Computed properties of Ca8Mg2Rh (C2/m)

The starting structure is a calculated one from the Alexandria database (agm005898659).

Method
r2SCAN: meta-GGA DFT (our DFT code), gave the structure
HSE06: hybrid DFT (our DFT code), at the r2SCAN geometry
PBEsol: plane-wave DFT (our DFT code), relaxed for itself
PET-MAD-S 1.6: machine-learned potential, relaxed for itself

Computing times, on virtual CPUs of a shared AMD EPYC server
Method | k-points | One run
r2SCAN (our DFT code) | 6×6×5 | 75 s on 2 CPUs
r2SCAN (VASP) | 6×6×5 | not given
PBEsol (our DFT code) | 6×6×5 | 61 s on 1 CPU
r2SCAN-L (VASP) | 6×6×5 | not given
r2SCAN+SOC (our DFT code) | 6×6×5 | 95 s on 4 CPUs
HSE06 (our DFT code) | 6×6×5 | 1.8 min on 12 CPUs
PET-MAD-S 1.6 | n/a | under 1 s on 1 CPU
One run is the wall time to compute the 11-atom cell from scratch, at fixed geometry with those k-points, plus any analysis of its bands, orbitals and charges, which differs between methods.

HSE06 tends to make a metal's bands too wide and its moments too large, so a GGA is often nearer to measurement. The density of states is a broadened average over interpolated bands, and can be 20% or more from the value at the Fermi level itself.

Properties
Property | r2SCAN | HSE06 | PBEsol | PET-MAD-S 1.6
Formation energy (eV/atom) | −0.098 | n/a | −0.091 | −0.106
Volume per atom (Å³) | 33.86 | n/a | 32.47 | 33.70
Bulk modulus (GPa) | n/a | n/a | 24 | 25
Density of states within 0.4 eV of E_F (states/eV per atom) | 0.87 | 0.74 | 0.93 | n/a
Shear modulus (GPa) | n/a | n/a | 11 | 12
Debye temperature from elasticity (K) | n/a | n/a | 229 | 242
Highest phonon at Γ (cm⁻¹) | n/a | n/a | 196 | 204

It has no band gap in r2SCAN. It has none in HSE06 either.

Stability
At 0 K, PBEsol finds a vibration that is very soft or unstable.

Structure
data_Ca8Mg2Rh
_symmetry_space_group_name_H-M 'C2/m'
_symmetry_Int_Tables_number 12
_cell_length_a 19.028
_cell_length_b 5.781
_cell_length_c 7.241
_cell_angle_alpha 90
_cell_angle_beta 110.75
_cell_angle_gamma 90
loop_
_atom_site_label
_atom_site_fract_x
_atom_site_fract_y
_atom_site_fract_z
Mg1 0.3187 0 0.2845
Ca1 0.0923 0 0.3995
Ca2 0.863 0 0.0593
Ca3 0.7057 0 0.273
Ca4 0.4863 0 0.2148
Rh1 0 0 0